Computed properties of Cu2CdGeS2Te2 (Fmm2)

Cu2CdGeS2Te2 was modelled from Cu2CdSnS2Te2 (Fmm2) by replacing Sn by Ge.

How was it computed?
r2SCAN: meta-GGA DFT (our DFT code), gave the structure
HSE06: hybrid DFT (our DFT code), at the r2SCAN geometry

Computing times, on virtual CPUs of a shared AMD EPYC server
Method | k-points | One run
r2SCAN (our DFT code) | 7×7×7 | 2.6 min on 1 CPU
TM (VASP) | 7×7×7 | not given
HSE06 (our DFT code) | 4×4×4 | 82 s on 2 CPUs
One run is the wall time to compute the 8-atom cell from scratch, at fixed geometry with those k-points, plus any analysis of its bands, orbitals and charges, which differs between methods.

Spin-orbit coupling is left out of the properties listed below, though the crystal holds Te. The formation energy's elemental references include the S8 molecule. For the thermal conductivity, force constants were fitted to randomly displaced supercells, with k-meshes of their own, for the phonons' Boltzmann equation with three-phonon, four-phonon and isotope scattering. The crystal is perfect, ordered and at its 0 K volume, and conduction and scattering by electrons are left out. With r2SCAN or PBEsol, half of about 90 measured crystals came within a fifth and nine in ten within a factor of 2, not counting the softest and most anharmonic, for which no value is given. Heat that tunnels between modes is added, by Wigner's formula. Where a gap was too narrow for Born charges, long-range dipole forces are left out, which in tests changed a value by up to about 10%. A random alloy can conduct several times less than an ordered one, and tens of times less if its masses differ widely. A learned potential lacks long-range dipole forces, and is typically 10 to 25% from DFT.

What does the calculation predict?
Property | Method and value
Band gap (eV) | r2SCAN gives 0.23, HSE06 gives 0.76
Formation energy (eV/atom) | r2SCAN gives −0.332
Volume per atom (Å³) | r2SCAN gives 23.96
Mean lattice thermal conductivity at 300 K (W/(m K)) | r2SCAN gives 2.97

The r2SCAN gap is so narrow that the bands may be crossed or inverted. The machine-learned potential PET-OMat-S disagrees on the mean lattice thermal conductivity at 300 K, giving 2.05 W/(m K).

What is known of its stability?
At 0 K, r2SCAN finds no imaginary vibration at the zone centre.

Where are the atoms?
Orthorhombic, Fmm2 (No. 42), with a = 8.240 Å, b = 8.285 Å, c = 11.230 Å
S 8d (0.278, 0, 0.0943)
Cu 8b (1/4, 1/4, 0.0028)
Cd 4a (0, 0, 0.2081)
Ge 4a (0, 0, 0.7188)
Te 8c (0, 0.261, 0.3656)